PtIn3 (I4/mmm)

PtIn3 was modelled from PtZn3 (I4/mmm) by replacing Zn by In.

How was it computed?
We optimised the atoms and lattice with plane-wave r2SCAN in our DFT code, keeping the symmetry. For comparison we relaxed it with the hybrid HSE06 (our DFT code), PBEsol (our DFT code) and r2SCAN+SOC (our DFT code).

Computing times, on virtual CPUs of a shared AMD EPYC server
Method | k-points | One run
r2SCAN (our DFT code) | 13×13×13 | 57 s on 1 CPU
PBEsol (our DFT code) | 13×13×13 | 42 s on 1 CPU
OFR2 (VASP) | 13×13×13 | not given
r2SCAN+SOC (our DFT code) | 13×13×13 | 48 s on 2 CPUs
HSE12 (our DFT code) | 11×11×11 | 33 s on 12 CPUs
HSE06 (our DFT code) | 11×11×11 | 30 s on 12 CPUs
One run is the wall time to compute the 4-atom cell from scratch, at fixed geometry with those k-points, plus any analysis of its bands, orbitals and charges, which differs between methods.

A machine-learned potential finds that this structure, once disturbed, distorts and gains at least 202 meV per atom. The Fermi velocity is from interpolated bands, which at times puts it 10 to 20% too low. HSE06 tends to make a metal's bands too wide and its moments too large, so a GGA is often nearer to measurement. The density of states is a broadened average over interpolated bands, and can be 20% or more from the value at the Fermi level itself.

Where are the atoms?
The crystal is tetragonal (I4/mmm). Its primitive cell in extended XYZ format, in Å:
4
Lattice="-2.1922 2.1922 4.3474 2.1922 -2.1922 4.3474 2.1922 2.1922 -4.3474" pbc="T T T"
In 0 0 4.347
In 0 2.192 2.174
In 2.192 0 2.174
Pt 0 0 0

What is known of its stability?
At 0 K, r2SCAN finds it unstable against strain.

What does the calculation predict?
Property | r2SCAN | HSE06 | PBEsol | r2SCAN+SOC
Formation energy (eV/atom) | −0.076 | −0.107 | −0.043 | −0.049
Volume per atom (Å³) | 20.89 | 20.98 | 20.51 | 20.84
Density of states at E_F (states/eV per atom) | 0.41 | 0.36 | 0.43 | 0.42
Highest phonon at Γ (cm⁻¹) | n/a | n/a | 151 | n/a
Mean Fermi velocity (10⁵ m/s) | 9.8 | 11.3 | 9.1 | 9.0

It has no band gap in r2SCAN, and the states at the Fermi level are mainly In p, In s and Pt d. It has none in HSE12 or HSE06 either. BLYP in the program VASP disagrees on the volume per atom, giving 24.60 Å³.